Relaxed structures: Zr2Ta2Si3Ge

In Zr2Ta2Si3Ge, every Ta atom was replaced by Nb or Mo. Each began in the structure of Zr2Ta2Si3Ge, and the atoms and the lattice relaxed within its symmetry.

Zr2Mo2Si3Ge (Pm), held on the lattice of Zr2Ta2Si3Ge, relaxed in PBE (VASP):
{"group": "Pm", "cell": {"a": 4.846, "b": 3.694, "c": 7.757, "beta": 90.19}, "sites": [["Ge", "1a", 0.4424, 0, 0.2718], ["Mo", "1a", 0.003, 0, 0.4698], ["Mo", "1b", 0.5199, 0.5, 0.5393], ["Si", "1a", 0.3407, 0, 0.7305], ["Si", "1b", 0.8534, 0.5, 0.2676], ["Si", "1b", 0.9476, 0.5, 0.7284], ["Zr", "1a", 0.9933, 0, 0.0229], ["Zr", "1b", 0.4938, 0.5, 0.9697]]}
